Relaxed structures: TiSn3S8

In TiSn3S8, one Sn atom in 6 was replaced by In, Sb or Bi. All runs used one cell of 24 atoms, in which the atoms and the lattice relaxed.

TiSn3S8 (R-3m), relaxed in LDA (CP2K):
{"group": "R-3m", "cell": {"a": 7.239, "c": 16.964}, "sites": [["S", "6c", 0, 0, 0.2476], ["S", "18h", 0.0096, 0.5048, 0.2451], ["Sn", "9e", 0, 0.5, 0], ["Ti", "3b", 0, 0, 0.5]]}

In substituting for Sn in TiSn3S8 (R-3m), 1 in 6, relaxed in r2SCAN (VASP):
{"group": "C2/m", "cell": {"a": 12.921, "b": 7.336, "c": 12.318, "beta": 109.49}, "sites": [["In", "2c", 0, 0, 0.5], ["S", "4i", 0.1274, 0.5, 0.8751], ["S", "4i", 0.1279, 0, 0.3778], ["S", "4i", 0.1313, 0, 0.8711], ["S", "4i", 0.1315, 0.5, 0.3705], ["S", "8j", 0.13, 0.2645, 0.1288], ["S", "8j", 0.1346, 0.2435, 0.634], ["Sn", "2b", 0, 0.5, 0], ["Sn", "4e", 0.25, 0.25, 0], ["Sn", "4f", 0.25, 0.25, 0.5], ["Ti", "4i", 0.2431, 0, 0.7443]]}

In substituting for Sn in TiSn3S8 (R-3m), 1 in 6, relaxed in PBEsol (GPAW):
{"group": "C2/m", "cell": {"a": 12.802, "b": 7.294, "c": 12.085, "beta": 109.66}, "sites": [["In", "2c", 0, 0, 0.5], ["S", "4i", 0.1264, 0, 0.3741], ["S", "4i", 0.1268, 0, 0.8699], ["S", "4i", 0.1268, 0.5, 0.8714], ["S", "4i", 0.1306, 0.5, 0.3677], ["S", "8j", 0.1309, 0.2643, 0.1319], ["S", "8j", 0.1329, 0.248, 0.6357], ["Sn", "2b", 0, 0.5, 0], ["Sn", "4e", 0.25, 0.25, 0], ["Sn", "4f", 0.25, 0.25, 0.5], ["Ti", "4i", 0.2381, 0, 0.7436]]}

In substituting for Sn in TiSn3S8 (R-3m), 1 in 6, relaxed in LDA (CP2K):
{"group": "C2/m", "cell": {"a": 12.659, "b": 7.21, "c": 11.944, "beta": 109.8}, "sites": [["In", "2c", 0, 0, 0.5], ["S", "4i", 0.1248, 0, 0.8688], ["S", "4i", 0.1257, 0, 0.3722], ["S", "4i", 0.1262, 0.5, 0.8698], ["S", "4i", 0.1295, 0.5, 0.3667], ["S", "8j", 0.1308, 0.2625, 0.1328], ["S", "8j", 0.1326, 0.2505, 0.6366], ["Sn", "2b", 0, 0.5, 0], ["Sn", "4e", 0.25, 0.25, 0], ["Sn", "4f", 0.25, 0.25, 0.5], ["Ti", "4i", 0.2372, 0, 0.7436]]}

Sb substituting for Sn in TiSn3S8 (R-3m), 1 in 6, relaxed in r2SCAN (VASP):
{"group": "C2/m", "cell": {"a": 12.785, "b": 7.351, "c": 12.442, "beta": 109.78}, "sites": [["S", "4i", 0.1275, 0.5, 0.8761], ["S", "4i", 0.1283, 0, 0.3741], ["S", "4i", 0.1309, 0, 0.8713], ["S", "4i", 0.132, 0.5, 0.3721], ["S", "8j", 0.1299, 0.2618, 0.1298], ["S", "8j", 0.1304, 0.2375, 0.6309], ["Sb", "2c", 0, 0, 0.5], ["Sn", "2b", 0, 0.5, 0], ["Sn", "4e", 0.25, 0.25, 0], ["Sn", "4f", 0.25, 0.25, 0.5], ["Ti", "4i", 0.2491, 0.5, 0.2475]]}

Sb substituting for Sn in TiSn3S8 (R-3m), 1 in 6, relaxed in PBEsol (GPAW):
{"group": "C2/m", "cell": {"a": 12.657, "b": 7.293, "c": 12.272, "beta": 109.89}, "sites": [["S", "4i", 0.1261, 0.5, 0.8727], ["S", "4i", 0.1268, 0, 0.3708], ["S", "4i", 0.1288, 0, 0.8695], ["S", "4i", 0.1293, 0.5, 0.3702], ["S", "8j", 0.1296, 0.2584, 0.1322], ["S", "8j", 0.1297, 0.2387, 0.6327], ["Sb", "2c", 0, 0, 0.5], ["Sn", "2b", 0, 0.5, 0], ["Sn", "4e", 0.25, 0.25, 0], ["Sn", "4f", 0.25, 0.25, 0.5], ["Ti", "4i", 0.2473, 0.5, 0.2467]]}

Sb substituting for Sn in TiSn3S8 (R-3m), 1 in 6, relaxed in LDA (CP2K):
{"group": "C2/m", "cell": {"a": 12.546, "b": 7.221, "c": 12.096, "beta": 109.88}, "sites": [["S", "4i", 0.1255, 0.5, 0.8709], ["S", "4i", 0.1273, 0, 0.3686], ["S", "4i", 0.1273, 0.5, 0.3695], ["S", "4i", 0.1283, 0, 0.8687], ["S", "8j", 0.1289, 0.2567, 0.1329], ["S", "8j", 0.1309, 0.2412, 0.6346], ["Sb", "2c", 0, 0, 0.5], ["Sn", "2b", 0, 0.5, 0], ["Sn", "4e", 0.25, 0.25, 0], ["Sn", "4f", 0.25, 0.25, 0.5], ["Ti", "4i", 0.2458, 0.5, 0.2469]]}

Bi substituting for Sn in TiSn3S8 (R-3m), 1 in 6, relaxed in r2SCAN (VASP):
{"group": "C2/m", "cell": {"a": 13.008, "b": 7.358, "c": 12.435, "beta": 109.63}, "sites": [["Bi", "2c", 0, 0, 0.5], ["S", "4i", 0.1279, 0.5, 0.8772], ["S", "4i", 0.1312, 0.5, 0.3727], ["S", "4i", 0.134, 0, 0.3728], ["S", "4i", 0.1349, 0, 0.8705], ["S", "8j", 0.1286, 0.2628, 0.1278], ["S", "8j", 0.1397, 0.244, 0.6366], ["Sn", "2b", 0, 0.5, 0], ["Sn", "4e", 0.25, 0.25, 0], ["Sn", "4f", 0.25, 0.25, 0.5], ["Ti", "4i", 0.2454, 0.5, 0.2492]]}

Bi substituting for Sn in TiSn3S8 (R-3m), 1 in 6, relaxed in PBEsol (GPAW):
{"group": "C2/m", "cell": {"a": 12.887, "b": 7.3, "c": 12.249, "beta": 109.64}, "sites": [["Bi", "2c", 0, 0, 0.5], ["S", "4i", 0.1273, 0.5, 0.8739], ["S", "4i", 0.1295, 0.5, 0.3711], ["S", "4i", 0.132, 0, 0.869], ["S", "4i", 0.1333, 0, 0.3693], ["S", "8j", 0.1287, 0.2612, 0.1301], ["S", "8j", 0.1387, 0.2465, 0.6389], ["Sn", "2b", 0, 0.5, 0], ["Sn", "4e", 0.25, 0.25, 0], ["Sn", "4f", 0.25, 0.25, 0.5], ["Ti", "4i", 0.2473, 0.5, 0.2496]]}

Bi substituting for Sn in TiSn3S8 (R-3m), 1 in 6, relaxed in LDA (CP2K):
{"group": "C2/m", "cell": {"a": 12.793, "b": 7.227, "c": 12.045, "beta": 109.46}, "sites": [["Bi", "2c", 0, 0, 0.5], ["S", "4i", 0.1281, 0.5, 0.8718], ["S", "4i", 0.1295, 0, 0.869], ["S", "4i", 0.1295, 0.5, 0.3705], ["S", "4i", 0.1341, 0, 0.3666], ["S", "8j", 0.1285, 0.2621, 0.1313], ["S", "8j", 0.139, 0.2498, 0.6413], ["Sn", "2b", 0, 0.5, 0], ["Sn", "4e", 0.25, 0.25, 0], ["Sn", "4f", 0.25, 0.25, 0.5], ["Ti", "4i", 0.2482, 0, 0.7493]]}
